Relaxed structures: SrTiO3

The amount of In in SrTiO3 was varied, by putting it in place of one Ti atom in cells of 35 and 20 atoms. In each cell the atoms and the lattice relaxed.

In substituting for Ti in SrTiO3 (Pm-3m), 14.3% In, relaxed in PBEsol (VASP):
{"group": "R-3", "cell": {"a": 14.728, "c": 6.823}, "sites": [["In", "3a", 0, 0, 0], ["O", "9d", 0, 0.5, 0.5], ["O", "18f", 0.0205, 0.8963, 0.8211], ["O", "18f", 0.0217, 0.4009, 0.8377], ["O", "18f", 0.0739, 0.218, 0.5006], ["Sr", "3b", 0, 0, 0.5], ["Sr", "18f", 0.0482, 0.8082, 0.168], ["Ti", "18f", 0.0483, 0.8091, 0.6651]]}

In substituting for Ti in SrTiO3 (Pm-3m), 25% In, spin-polarized, relaxed in PBEsol (VASP):
{"group": "Im-3m", "cell": {"a": 7.932}, "sites": [["In", "2a", 0, 0, 0], ["O", "12d", 0, 0.25, 0.5], ["O", "12e", 0, 0, 0.263], ["Sr", "8c", 0.25, 0.25, 0.25], ["Ti", "6b", 0, 0, 0.5]]}
